Relaxed structures from a DFT study of interstitial B in SiO2 (P3221)

They can include metastable forms and reference structures, such as a clean host or a free molecule. Learned potentials proposed many of the starting structures, and made any amorphous part.

A periodic cell (BO48Si24, atomic moments summing to 0.6 μB), relaxed in r2SCAN:
73
Lattice="-4.9196 -8.521 0 -9.8392 0 0 0 0 -10.8317" pbc="T T T"
Si -3.622 -6.251 -10.827
Si -6.236 -2.112 -10.631
O -9.579 -1.668 -10.279
O -7.119 -6.023 -10.211
O -12.025 -6.023 -10.134
O -4.773 -1.71 -10.106
O -9.567 -6.829 -9.711
O -4.654 -6.822 -9.721
O -2.247 -2.334 -9.688
O -7.183 -2.76 -9.491
Si -6.1 -6.535 -9.064
Si -8.672 -2.26 -9.067
Si -11.005 -6.594 -9.012
Si -3.692 -2.173 -8.994
O -9.438 -3.581 -8.594
O -11.545 -7.98 -8.396
O -6.626 -7.904 -8.396
O -4.187 -3.568 -8.361
O -5.998 -5.412 -7.915
O -8.574 -1.148 -7.894
O -10.901 -5.542 -7.787
O -3.629 -1.063 -7.825
Si -10.027 -4.284 -7.285
Si -7.535 -8.5 -7.2
Si -5.124 -4.247 -7.228
Si -7.59 -0.044 -7.238
O -13.371 -7.373 -6.571
O -8.385 -7.325 -6.495
O -10.958 -3.238 -6.493
O -6.126 -3.193 -6.54
O -8.755 -4.73 -6.393
O -4.144 -4.854 -6.102
O -6.679 -0.707 -6.088
O -1.665 -0.679 -6.1
Si -13.364 -6.188 -5.465
Si -8.283 -6.017 -5.547
Si -6.131 -2.052 -5.388
Si -10.995 -2.043 -5.412
O -11.873 -5.826 -4.963
O -6.79 -5.886 -4.946
O -4.604 -1.93 -4.87
O -9.53 -1.776 -4.793
O -9.273 -6.092 -4.294
O -4.424 -6.657 -4.192
O -7.11 -2.463 -4.155
O -2.134 -2.495 -4.21
Si -10.808 -6.278 -3.822
Si -5.936 -6.409 -3.668
Si -8.602 -2.257 -3.561
Si -3.612 -2.226 -3.633
B -10.864 -8.19 -3.536
O -6.552 -7.774 -3.062
O -9.118 -3.635 -2.925
O -4.115 -3.513 -2.821
O -3.561 -0.961 -2.631
O -11.01 -5.365 -2.478
O -5.981 -5.31 -2.483
O -6.414 -0.243 -2.458
O -8.735 -1.167 -2.354
Si -7.515 -8.403 -1.925
Si -10.085 -4.24 -1.781
Si -5.091 -4.192 -1.74
Si -7.733 -0.224 -1.52
O -8.468 -7.283 -1.262
O -13.335 -7.325 -1.212
O -11.033 -3.102 -1.141
O -6.085 -3.108 -1.063
O -1.709 -0.556 -0.755
O -9.163 -4.858 -0.603
O -4.175 -4.861 -0.588
O -7.079 -0.784 -0.169
Si -8.581 -6.245 -0.026
Si -1.225 -1.921 -0.041

A periodic cell (BO108Si54, atomic moments summing to 0.5 μB), relaxed in r2SCAN:
163
Lattice="7.3794 -4.2605 -10.8317 0 8.521 -10.8317 7.3794 4.2605 10.8317" pbc="T T T"
O 8.818 5.389 -17.367
O 6.084 3.776 -17.247
Si 6.473 2.474 -16.391
O 7.96 2.595 -15.774
O 7.721 6.045 -15.05
Si 8.802 2.066 -14.497
Si 6.255 6.265 -14.413
Si 11.147 6.325 -14.391
O 8.175 0.701 -13.913
O 5.734 4.895 -13.763
O 10.622 4.942 -13.759
O 8.77 3.161 -13.309
O 6.282 7.354 -13.223
O 11.169 7.449 -13.234
Si 7.266 0.068 -12.738
Si 4.742 4.302 -12.635
Si 9.687 4.292 -12.616
O 6.302 1.179 -12.071
O 3.827 5.467 -12.002
O 8.737 5.407 -11.943
O 8.223 -0.549 -11.59
O 5.63 3.639 -11.457
O 10.62 3.648 -11.469
O 3.203 7.939 -11.433
O 8.172 7.917 -11.437
O 13.06 7.897 -11.427
Si 8.679 -1.936 -10.906
Si 6.198 2.254 -10.864
Si 8.686 6.534 -10.783
Si 3.759 6.557 -10.817
O 7.655 2.494 -10.215
O 5.224 6.785 -10.184
O 10.15 6.757 -10.146
O 7.599 -2.38 -9.794
O 5.207 1.7 -9.71
O 10.123 1.758 -9.69
O 2.775 6.019 -9.653
O 12.613 5.965 -9.67
O 7.676 6.059 -9.612
Si 6.166 -2.173 -9.103
Si 8.662 1.998 -9.052
Si 3.761 1.944 -9.034
Si 6.191 6.242 -9.007
Si 11.168 6.223 -9.006
Si 1.319 6.254 -9.004
O 12.965 9.194 -8.615
O 8.148 0.608 -8.411
O 5.673 4.828 -8.43
O 10.622 4.844 -8.379
O 3.229 9.13 -8.409
O 7.971 9.087 -8.35
O 3.842 3.059 -7.864
O 8.709 3.123 -7.89
O 6.297 -1.169 -7.848
O 6.17 7.304 -7.786
O 11.304 7.322 -7.828
O 1.401 7.365 -7.834
Si 12.24 8.539 -7.336
Si 7.239 -0.015 -7.228
Si 4.768 4.22 -7.236
Si 9.671 4.234 -7.224
Si 2.354 8.504 -7.202
Si 7.082 8.474 -7.16
O 6.302 1.127 -6.588
O 3.845 5.364 -6.571
O 8.778 5.402 -6.559
O 11.11 1.057 -6.516
O 13.74 5.417 -6.496
O 6.163 9.617 -6.499
O 11.325 9.598 -6.538
O 3.274 -0.677 -6.077
O 8.182 -0.628 -6.071
O 5.727 3.627 -6.076
O 10.595 3.568 -6.082
O 3.339 7.886 -6.077
O 0.803 3.59 -6.05
O 8.07 7.89 -6.031
Si 3.82 -2.036 -5.41
Si 8.718 -1.991 -5.397
Si 1.325 2.209 -5.408
Si 6.243 2.246 -5.427
Si 11.118 2.213 -5.381
Si 3.872 6.509 -5.428
Si 8.729 6.556 -5.426
O 10.213 6.943 -4.931
O 5.263 -1.751 -4.753
O 10.175 -1.719 -4.759
O 12.635 2.347 -4.846
O 2.785 2.464 -4.77
O 7.704 2.47 -4.784
O 5.367 6.71 -4.847
O 5.252 1.751 -4.253
O 12.825 6.698 -4.335
O 10.174 10.261 -4.259
O 10.134 1.799 -4.157
O 7.819 6.029 -4.188
O 2.93 6.065 -4.185
O 5.249 10.363 -4.151
Si 11.308 6.522 -3.808
Si 8.637 1.95 -3.574
Si 3.799 1.996 -3.603
Si 13.626 1.978 -3.626
Si 6.319 6.247 -3.619
Si 8.712 10.514 -3.626
B 11.285 4.621 -3.459
O 8.149 0.527 -2.996
O 5.772 4.877 -2.968
O 8.193 9.142 -2.962
O 3.29 0.617 -2.946
O 13.079 0.669 -2.867
O 13.714 3.187 -2.556
O 3.879 3.133 -2.457
O 6.307 7.394 -2.478
O 11.146 7.486 -2.501
O 8.774 11.652 -2.476
O 10.796 3.995 -2.421
O 8.497 2.994 -2.329
Si 2.311 0.017 -1.811
Si 7.228 -0.022 -1.781
Si 4.821 4.272 -1.809
Si 7.246 8.523 -1.812
Si 12.124 0.039 -1.731
Si 9.462 3.979 -1.498
O 6.289 1.134 -1.17
O 1.367 1.179 -1.212
O 3.883 5.413 -1.163
O 8.743 5.382 -1.194
O 6.325 9.677 -1.168
O 11.177 1.162 -1.054
O 5.751 3.643 -0.641
O 8.16 7.876 -0.646
O 10.089 3.429 -0.134
Si 6.232 2.243 0.003
Si 3.769 6.528 0
Si 8.664 6.492 -0.001
Si 6.234 10.772 0.016
Si 11.005 2.148 0.213
O 2.734 2.515 0.633
O 10.121 6.707 0.648
O 7.691 2.415 0.669
O 12.461 2.666 0.676
O 5.212 6.788 0.665
O 7.687 11.022 0.672
O 5.198 1.765 1.146
O 7.651 5.991 1.158
O 10.129 1.439 1.378
Si 3.74 1.999 1.789
Si 6.206 6.274 1.828
Si 8.643 1.885 1.87
O 10.626 4.827 2.454
O 5.646 4.914 2.485
O 8.182 9.133 2.476
O 8.755 3.047 2.988
O 3.815 3.098 2.969
O 6.296 7.401 2.982
Si 4.726 4.247 3.636
Si 9.694 4.201 3.613
Si 7.249 8.518 3.647
O 8.767 5.345 4.265
O 5.699 3.631 4.774
Si 6.21 2.263 5.452
O 7.705 2.465 6.027
O 7.712 5.954 6.593

A periodic cell (BO48Si24, atomic moments summing to 0.6 μB), relaxed in r2SCAN:
73
Lattice="-4.9196 -8.521 0 -9.8392 0 0 0 0 -10.8317" pbc="T T T"
Si -6.135 -2.15 -10.646
O -7.08 -6.042 -10.278
O -11.992 -6.116 -10.218
O -9.499 -1.741 -10.249
O -4.669 -1.73 -10.141
O -9.521 -6.798 -9.686
O -4.624 -6.804 -9.7
O -2.163 -2.419 -9.706
O -7.079 -2.776 -9.492
Si -6.096 -6.536 -9.096
Si -10.984 -6.579 -9.038
Si -8.564 -2.292 -9.037
Si -3.611 -2.229 -9.026
O -9.263 -3.63 -8.513
O -11.481 -7.955 -8.363
O -6.617 -7.91 -8.433
O -4.168 -3.622 -8.435
O -6.063 -5.388 -7.962
O -10.957 -5.46 -7.867
O -8.479 -1.152 -7.886
O -3.547 -1.146 -7.831
Si -10.055 -4.262 -7.274
Si -5.159 -4.229 -7.307
Si -7.527 -8.502 -7.235
Si -7.551 -0.005 -7.221
O -13.353 -7.329 -6.589
O -8.441 -7.333 -6.606
O -10.968 -3.123 -6.596
O -6.104 -3.107 -6.635
O -8.94 -4.778 -6.223
O -4.251 -4.827 -6.135
O -1.664 -0.596 -6.076
O -6.654 -0.639 -6.031
Si -8.423 -6.132 -5.522
Si -3.58 -6.132 -5.493
Si -6.153 -2.047 -5.419
Si -1.191 -2 -5.437
O -11.944 -5.614 -5.042
O -6.948 -5.962 -4.898
O -9.586 -1.766 -4.756
O -4.698 -1.795 -4.773
O -9.449 -6.46 -4.329
O -2.217 -2.512 -4.306
O -4.503 -6.61 -4.241
O -7.155 -2.545 -4.245
Si -10.997 -6.276 -3.894
Si -6.01 -6.46 -3.671
B -11.743 -8.027 -3.581
Si -8.623 -2.347 -3.598
Si -3.652 -2.256 -3.629
O -6.562 -7.85 -3.053
O -9.158 -3.769 -3.064
O -4.166 -3.613 -2.939
O -11.066 -5.408 -2.512
O -6.051 -5.364 -2.48
O -3.506 -1.113 -2.506
O -6.388 -0.175 -2.512
O -8.659 -1.393 -2.276
Si -7.486 -8.49 -1.882
Si -10.083 -4.309 -1.847
Si -5.086 -4.272 -1.793
Si -7.697 -0.344 -1.524
O -13.389 -7.489 -1.193
O -8.458 -7.387 -1.225
O -10.955 -3.126 -1.183
O -6.007 -3.155 -1.072
O -4.126 -4.966 -0.696
O -9.144 -4.928 -0.688
O -1.617 -0.589 -0.724
O -6.964 -0.821 -0.188
Si -8.556 -6.286 -0.052
Si -13.448 -6.342 -0.039
Si -10.974 -1.974 -0.047

A periodic cell (BO48Si24, atomic moments summing to 0.5 μB), relaxed in r2SCAN:
73
Lattice="-4.9196 -8.521 0 -9.8392 0 0 0 0 -10.8317" pbc="T T T"
Si -10.83 -1.967 -10.8
O -6.971 -6.322 -10.473
O -11.943 -6.115 -10.302
O -4.581 -1.907 -10.335
O -9.445 -1.675 -10.031
O -2.093 -2.567 -9.772
O -9.482 -6.841 -9.73
O -4.546 -6.758 -9.61
O -7.019 -2.545 -9.623
Si -3.557 -2.297 -9.155
Si -10.95 -6.579 -9.111
Si -6.091 -6.606 -9.129
Si -8.442 -2.262 -8.916
O -6.485 -7.996 -8.391
O -11.48 -7.942 -8.422
O -9.053 -3.64 -8.353
O -4.085 -3.623 -8.373
O -3.53 -1.094 -8.09
O -10.913 -5.439 -7.971
B -6.827 -5.277 -7.928
O -8.262 -1.24 -7.674
Si -2.623 -0.03 -7.305
Si -12.369 -8.458 -7.177
Si -10.023 -4.312 -7.248
O -6.442 -4.243 -7.216
Si -4.876 -3.815 -6.982
O -13.392 -7.328 -6.656
O -8.529 -7.46 -6.627
O -11.008 -3.191 -6.633
O -5.053 -2.425 -6.231
O -1.763 -0.688 -6.108
O -9.156 -4.947 -6.042
O -4.171 -4.891 -6.047
O -6.506 -0.297 -5.904
Si -8.592 -6.341 -5.453
Si -1.317 -2.089 -5.459
Si -3.638 -6.273 -5.435
Si -5.934 -1.608 -5.163
O -7.115 -6.152 -4.828
O -12.033 -6.009 -4.777
O -9.754 -1.881 -4.702
O -7.173 -2.45 -4.552
O -2.475 -2.579 -4.452
O -9.579 -6.803 -4.262
O -4.648 -6.837 -4.305
O -4.847 -1.308 -4.011
Si -6.115 -6.649 -3.659
Si -8.553 -2.312 -3.718
Si -11.02 -6.487 -3.614
Si -3.687 -2.29 -3.436
O -6.61 -8.05 -3.023
O -8.892 -3.731 -3.029
O -4.298 -3.725 -3.027
O -11.564 -7.83 -2.92
O -8.421 -1.192 -2.561
O -6.07 -5.552 -2.474
O -10.918 -5.307 -2.51
O -3.163 -1.531 -2.128
Si -9.859 -4.279 -1.853
Si -5.157 -4.393 -1.828
Si -7.55 -0.058 -1.823
Si -2.478 -0.132 -1.744
O -8.525 -7.607 -1.244
O -6.113 -3.277 -1.157
O -10.621 -3.044 -1.155
O -13.457 -7.511 -1.131
O -8.974 -5.034 -0.739
O -4.149 -4.977 -0.706
O -6.608 -0.732 -0.695
O -1.458 -0.533 -0.553
Si -8.503 -6.44 -0.122
Si -13.448 -6.337 -0.019
Si -6.086 -2.108 -0.039

A periodic cell (BO48Si24, charge +3), relaxed in HSE06:
73
Lattice="-4.9196 -8.521 0 -9.8392 0 0 0 0 -10.8317" pbc="T T T"
O -7.081 -6.22 -10.155
O -12.06 -6.143 -10.149
O -4.681 -1.773 -10.093
O -9.821 -1.257 -9.94
O -2.203 -2.554 -9.804
O -7.238 -2.248 -9.759
O -4.615 -7.231 -9.712
O -9.539 -6.861 -9.734
Si -10.941 -6.527 -9.047
Si -6.039 -6.54 -9.042
Si -3.598 -2.288 -9.035
Si -8.604 -2.095 -9.042
B -9.784 -0.054 -9.045
O -6.151 -8.12 -8.377
O -11.412 -7.862 -8.271
O -4.016 -3.663 -8.339
O -9.154 -3.351 -8.319
O -8.725 -0.619 -8.15
O -10.85 -5.323 -7.999
O -5.79 -5.481 -7.927
O -3.376 -1.119 -7.941
Si -4.982 -4.253 -7.203
Si -10.005 -4.222 -7.211
Si -2.454 -0.107 -7.151
Si -12.423 -8.332 -7.143
O -8.142 -7.295 -6.748
O -6.046 -3.153 -6.731
O -13.338 -7.215 -6.508
O -11.006 -3.216 -6.48
O -8.931 -4.867 -6.218
O -6.821 -0.806 -6.133
O -1.577 -0.705 -5.985
O -4.154 -4.785 -5.945
Si -8.405 -6.218 -5.521
Si -6.107 -2.122 -5.487
Si -3.57 -6.129 -5.285
Si -11.002 -2.119 -5.293
O -4.639 -1.883 -4.864
O -6.984 -5.956 -4.832
O -11.935 -5.867 -4.72
O -9.518 -1.916 -4.734
O -9.484 -6.734 -4.436
O -7.031 -2.665 -4.307
O -4.556 -6.706 -4.158
O -2.2 -2.537 -4.148
Si -10.875 -6.459 -3.65
Si -6.065 -6.504 -3.622
Si -8.448 -2.373 -3.621
Si -3.702 -2.311 -3.604
O -11.43 -7.873 -3.104
O -6.645 -7.914 -3.093
O -8.894 -3.75 -2.935
O -4.163 -3.656 -2.824
O -8.312 -1.22 -2.505
O -3.685 -1.101 -2.529
O -10.772 -5.43 -2.393
O -6.074 -5.443 -2.405
Si -7.637 -8.478 -1.964
Si -7.39 -0.035 -1.954
Si -9.837 -4.278 -1.763
Si -5.139 -4.332 -1.729
O -13.327 -7.484 -1.27
O -8.504 -7.297 -1.302
O -10.625 -3.002 -1.123
O -6.048 -3.201 -1.035
O -6.437 -0.576 -0.767
O -1.815 -0.564 -0.742
O -4.326 -5.089 -0.503
O -8.984 -4.846 -0.512
Si -13.401 -6.426 -0.103
Si -1.298 -1.913 -0.108
Si -8.551 -6.315 -0.043
Si -6.063 -1.948 -0.041

A periodic cell (BO48Si24, charge +2, net moment 1 μB), relaxed in HSE06:
73
Lattice="-4.9196 -8.521 0 -9.8392 0 0 0 0 -10.8317" pbc="T T T"
O -4.593 -1.774 -10.152
O -7.154 -6.226 -10.111
O -12.108 -6.145 -10.094
O -9.803 -1.246 -9.965
O -4.673 -7.218 -9.771
O -9.61 -6.982 -9.802
O -2.158 -2.574 -9.786
O -7.136 -2.074 -9.674
Si -8.643 -2.575 -9.517
Si -6.064 -6.581 -9.045
Si -10.931 -6.482 -9.035
Si -3.567 -2.308 -9.048
B -9.7 -0.088 -9.024
O -6.184 -8.137 -8.388
O -4.023 -3.682 -8.368
O -10.652 -5.142 -8.214
O -8.722 -0.429 -8.154
O -11.372 -7.669 -8.066
O -8.973 -3.122 -8.064
O -5.786 -5.506 -7.942
O -3.377 -1.15 -7.939
Si -4.984 -4.272 -7.222
Si -9.9 -4.148 -7.217
Si -2.434 -0.131 -7.175
Si -12.51 -8.318 -7.149
O -6.045 -3.179 -6.752
O -8.139 -7.337 -6.733
O -13.369 -7.237 -6.357
O -11.006 -3.298 -6.429
O -8.91 -4.909 -6.216
O -6.872 -0.82 -6.165
O -4.146 -4.772 -5.957
O -1.587 -0.757 -6
Si -8.388 -6.251 -5.522
Si -6.167 -2.122 -5.539
Si -11.04 -2.165 -5.287
Si -3.561 -6.089 -5.237
O -4.713 -1.868 -4.873
O -6.962 -5.995 -4.832
O -11.913 -5.799 -4.71
O -9.593 -1.946 -4.648
O -9.467 -6.736 -4.422
O -7.084 -2.698 -4.361
O -2.28 -2.575 -4.177
O -4.524 -6.581 -4.045
Si -10.867 -6.438 -3.663
Si -6.064 -6.485 -3.586
Si -8.457 -2.386 -3.605
Si -3.769 -2.303 -3.629
O -6.6 -7.922 -3.075
O -11.438 -7.849 -3.137
O -8.851 -3.753 -2.865
O -4.258 -3.62 -2.82
O -3.694 -1.076 -2.578
O -8.281 -1.212 -2.517
O -10.774 -5.42 -2.401
O -6.157 -5.423 -2.372
Si -7.626 -8.494 -1.979
Si -7.356 -0.029 -1.967
Si -9.852 -4.28 -1.742
Si -5.19 -4.326 -1.708
O -8.488 -7.3 -1.338
O -13.28 -7.499 -1.246
O -10.658 -2.996 -1.152
O -6.085 -3.223 -0.954
O -6.344 -0.582 -0.844
O -1.847 -0.59 -0.743
O -4.32 -5.101 -0.543
O -9.05 -4.904 -0.487
Si -13.427 -6.44 -0.083
Si -1.258 -1.903 -0.085
Si -8.592 -6.374 -0.045
Si -6.024 -1.915 -0.019

A periodic cell (BO48Si24, charge +1), relaxed in HSE06:
73
Lattice="-4.9196 -8.521 0 -9.8392 0 0 0 0 -10.8317" pbc="T T T"
Si -13.572 -6.525 -10.795
Si -5.872 -2.237 -10.663
Si -10.497 -2.045 -10.723
O -12.054 -6.385 -10.361
O -4.394 -1.769 -10.262
O -7.124 -5.976 -10.179
O -9.121 -2.431 -10.011
O -9.548 -6.767 -9.675
O -1.893 -2.133 -9.689
O -4.725 -6.754 -9.581
O -6.668 -2.73 -9.348
Si -11.017 -6.491 -9.103
Si -3.377 -2.138 -9.062
Si -6.16 -6.342 -8.938
Si -8.155 -2.55 -8.741
O -3.843 -3.564 -8.458
O -11.017 -5.075 -8.334
O -11.425 -7.743 -8.198
O -6.702 -7.626 -8.17
O -5.906 -5.131 -7.929
O -8.688 -3.809 -7.885
O -8.219 -1.205 -7.859
O -3.486 -1.055 -7.883
Si -10.126 -4.245 -7.269
Si -4.824 -4.116 -7.295
Si -12.359 -8.516 -7.138
Si -7.596 -8.431 -7.104
O -10.941 -2.948 -6.774
O -13.442 -7.477 -6.569
O -5.639 -2.946 -6.551
O -8.673 -7.471 -6.404
O -3.91 -4.882 -6.211
O -9.874 -5.167 -5.99
O -1.698 -0.551 -5.996
O -6.533 -0.556 -5.928
Si -3.763 -6.305 -5.481
Si -1.171 -1.977 -5.483
Si -8.947 -6.297 -5.343
Si -5.955 -1.939 -5.34
O -7.536 -5.593 -4.955
O -9.544 -1.81 -4.817
O -5.076 -6.621 -4.619
O -12.331 -6.249 -4.514
O -4.625 -1.618 -4.489
O -2.167 -2.579 -4.359
O -7.061 -2.588 -4.348
O -9.792 -6.86 -4.078
Si -6.462 -6.227 -3.939
Si -8.524 -2.397 -3.719
O -7.208 -7.586 -3.484
Si -3.506 -2.266 -3.524
Si -11.219 -6.532 -3.411
O -9.081 -3.757 -3.075
O -4.073 -3.634 -2.894
O -6.174 -5.252 -2.689
O -11.684 -7.793 -2.502
O -8.417 -1.34 -2.475
O -11.1 -5.28 -2.414
O -3.173 -1.223 -2.318
Si -7.571 -8.252 -2.083
Si -5.058 -4.415 -1.895
Si -10.003 -4.258 -1.846
Si -7.527 -0.334 -1.625
O -6.111 -8.099 -1.336
O -8.556 -7.439 -1.13
O -10.784 -3.035 -1.141
O -4.147 -5.43 -1.02
O -5.837 -3.404 -0.93
O -13.699 -8.074 -0.734
O -9.074 -4.934 -0.723
B -0.28 -0.253 -0.701
O -6.606 -0.961 -0.504
Si -8.564 -6.272 -0.011

A periodic cell (BO48Si24, net moment 1 μB), relaxed in HSE06:
73
Lattice="-4.9196 -8.521 0 -9.8392 0 0 0 0 -10.8317" pbc="T T T"
Si -13.297 -6.235 -10.8
O -4.529 -2.065 -10.466
O -7.052 -6.171 -10.323
O -9.498 -1.852 -10.293
O -11.923 -5.939 -10.019
O -4.567 -6.827 -9.781
O -7.04 -2.579 -9.747
O -9.495 -6.804 -9.633
O -2.102 -2.49 -9.617
Si -6.019 -6.549 -9.152
Si -8.495 -2.308 -9.113
Si -3.643 -2.349 -9.132
Si -10.908 -6.516 -8.916
O -6.534 -7.871 -8.364
O -9.014 -3.664 -8.413
O -4.018 -3.73 -8.377
O -11.504 -7.89 -8.335
O -5.983 -5.345 -8.096
O -8.444 -1.163 -7.983
B -4.357 -1.009 -7.922
O -10.715 -5.488 -7.688
Si -5.072 -4.293 -7.301
O -8.891 -8.489 -7.219
Si -9.9 -4.196 -7.178
Si -7.552 -0.052 -7.244
Si -7.328 -8.073 -6.981
O -13.458 -7.465 -6.618
O -6.059 -3.212 -6.617
O -10.924 -3.075 -6.649
O -7.504 -6.695 -6.214
O -4.212 -4.965 -6.119
O -1.708 -0.639 -6.061
O -6.689 -0.7 -6.048
O -8.959 -4.571 -5.912
Si -3.778 -6.359 -5.455
Si -6.137 -2.091 -5.452
Si -1.183 -2.016 -5.438
Si -8.4 -5.878 -5.163
O -4.669 -1.891 -4.817
O -9.589 -1.751 -4.765
O -12.225 -6.144 -4.688
O -9.645 -6.708 -4.557
O -4.949 -6.838 -4.463
O -2.204 -2.575 -4.323
O -7.134 -2.542 -4.272
O -7.325 -5.575 -4.005
Si -11.016 -6.562 -3.715
Si -3.659 -2.38 -3.661
Si -8.565 -2.218 -3.612
Si -6.153 -6.544 -3.443
O -11.345 -7.975 -3.019
O -6.751 -7.975 -3.02
O -4.145 -3.776 -3.017
O -9.096 -3.554 -2.903
O -10.873 -5.437 -2.571
O -3.601 -1.279 -2.486
O -8.453 -1.034 -2.519
O -5.614 -5.783 -2.146
Si -7.393 -0.017 -1.855
Si -10 -4.318 -1.82
Si -2.687 -0.132 -1.83
Si -4.929 -4.392 -1.748
O -6.06 -3.359 -1.243
O -8.563 -7.551 -1.146
O -13.076 -7.316 -1.143
O -10.989 -3.265 -1.116
O -6.51 -0.787 -0.757
O -9.06 -5.007 -0.704
O -1.681 -0.731 -0.722
O -3.912 -4.805 -0.564
Si -6.051 -2.189 -0.13
Si -8.549 -6.378 -0.038
Si -10.994 -2.083 -0.018

A periodic cell (BO48Si24, charge -1), relaxed in HSE06:
73
Lattice="-4.9196 -8.521 0 -9.8392 0 0 0 0 -10.8317" pbc="T T T"
Si -6.069 -2.034 -10.814
O -7.041 -6.191 -10.378
O -12.03 -6.07 -10.209
O -4.61 -1.844 -10.171
O -9.521 -1.746 -10.163
O -4.635 -7.008 -9.83
O -9.548 -6.761 -9.739
O -2.14 -2.532 -9.718
O -7.082 -2.472 -9.637
Si -6.096 -6.72 -9.152
Si -10.982 -6.488 -9.062
Si -3.582 -2.351 -9.027
Si -8.525 -2.193 -8.976
O -6.719 -8.097 -8.519
O -4.028 -3.756 -8.388
O -11.461 -7.844 -8.34
O -9.036 -3.54 -8.278
O -10.926 -5.302 -7.987
O -8.437 -1.033 -7.858
O -3.556 -1.283 -7.83
B -6.276 -5.466 -7.651
Si -12.443 -8.405 -7.194
Si -10.053 -4.2 -7.205
Si -2.689 -0.056 -7.249
O -7.433 -5.623 -7.086
Si -4.938 -4.164 -7.089
O -11.028 -3.038 -6.659
O -13.387 -7.229 -6.617
O -5.711 -2.817 -6.611
O -8.638 -7.591 -6.52
O -1.674 -0.573 -6.084
O -6.657 -0.477 -5.969
O -9.373 -4.849 -5.918
O -3.963 -4.719 -5.895
Si -8.414 -6.176 -5.668
Si -1.209 -1.972 -5.452
Si -13.392 -6.189 -5.365
Si -6.033 -1.843 -5.392
O -7.056 -6.024 -4.751
O -9.59 -1.779 -4.793
O -11.924 -6.097 -4.749
O -4.673 -1.592 -4.581
O -7.102 -2.53 -4.396
O -9.375 -6.703 -4.338
O -4.588 -6.733 -4.253
O -2.217 -2.493 -4.304
Si -10.796 -6.524 -3.672
Si -8.513 -2.241 -3.687
Si -6.066 -6.531 -3.626
Si -3.623 -2.255 -3.564
O -11.278 -7.905 -2.959
O -6.538 -7.928 -2.961
O -8.977 -3.584 -2.95
O -4.156 -3.644 -2.944
O -8.343 -1.078 -2.585
O -10.838 -5.376 -2.512
O -6.002 -5.43 -2.442
O -3.443 -1.23 -2.345
Si -12.306 -8.51 -1.886
Si -5.079 -4.297 -1.788
Si -9.929 -4.244 -1.837
Si -2.563 -0.008 -1.803
O -13.263 -7.36 -1.298
O -8.523 -7.434 -1.247
O -10.854 -3.096 -1.178
O -6.022 -3.171 -1.126
O -9.016 -4.895 -0.676
O -6.564 -0.661 -0.664
O -4.159 -4.94 -0.63
O -1.625 -0.589 -0.621
Si -13.457 -6.349 -0.061
Si -8.54 -6.314 -0.084
Si -10.961 -1.99 -0.005

A periodic cell (BO48Si24, charge -2, net moment 1 μB), relaxed in HSE06:
73
Lattice="-4.9196 -8.521 0 -9.8392 0 0 0 0 -10.8317" pbc="T T T"
Si -1.189 -2.007 -10.777
Si -5.989 -1.941 -10.816
O -6.96 -6.187 -10.505
O -11.951 -6.136 -10.207
O -9.578 -1.693 -10.152
O -4.591 -1.689 -10.085
O -4.6 -6.992 -9.888
O -9.455 -6.727 -9.696
O -2.192 -2.585 -9.669
O -7.096 -2.372 -9.734
Si -6.081 -6.737 -9.208
Si -10.91 -6.509 -9.04
Si -8.517 -2.136 -9.024
Si -3.603 -2.277 -8.915
O -6.788 -8.151 -8.729
O -4.203 -3.683 -8.393
O -8.99 -3.523 -8.384
O -11.378 -7.862 -8.306
O -10.873 -5.3 -7.987
O -8.415 -0.995 -7.887
O -3.434 -1.238 -7.732
B -6.212 -5.75 -7.601
Si -9.893 -4.246 -7.258
Si -12.408 -8.396 -7.18
Si -7.508 -8.365 -7.232
Si -5.131 -4.253 -7.148
O -6.987 -6.613 -6.762
O -13.296 -7.18 -6.623
O -10.819 -3.135 -6.557
O -5.927 -2.906 -6.629
O -8.8 -7.799 -6.347
O -8.954 -4.978 -6.213
O -1.515 -0.559 -6.182
O -4.063 -4.642 -5.921
O -6.701 -0.523 -5.935
Si -8.365 -6.383 -5.588
Si -1.117 -1.933 -5.493
Si -3.628 -6.106 -5.415
Si -6.081 -1.912 -5.402
O -9.531 -1.713 -4.758
O -12.042 -5.937 -4.695
O -4.675 -1.705 -4.667
O -7.23 -5.932 -4.465
O -9.523 -6.606 -4.36
O -2.162 -2.422 -4.357
O -4.677 -6.713 -4.342
O -7.088 -2.535 -4.293
Si -10.92 -6.468 -3.672
Si -6.065 -6.479 -3.556
Si -8.519 -2.245 -3.632
Si -3.583 -2.245 -3.639
O -11.385 -7.903 -3.062
O -9.073 -3.59 -2.959
O -6.486 -7.889 -2.876
O -4.023 -3.629 -2.936
O -3.476 -1.156 -2.465
O -8.356 -1.13 -2.477
O -10.901 -5.402 -2.434
O -5.855 -5.398 -2.373
Si -12.311 -8.5 -1.899
Si -9.972 -4.257 -1.803
Si -4.936 -4.247 -1.756
Si -2.589 0.001 -1.806
O -8.566 -7.435 -1.251
O -13.239 -7.326 -1.323
O -10.88 -3.125 -1.11
O -5.86 -3.098 -1.105
O -9.003 -4.893 -0.683
O -6.47 -0.586 -0.718
O -4.005 -4.879 -0.603
O -1.718 -0.65 -0.622
Si -13.393 -6.331 -0.061
Si -8.49 -6.305 -0.095
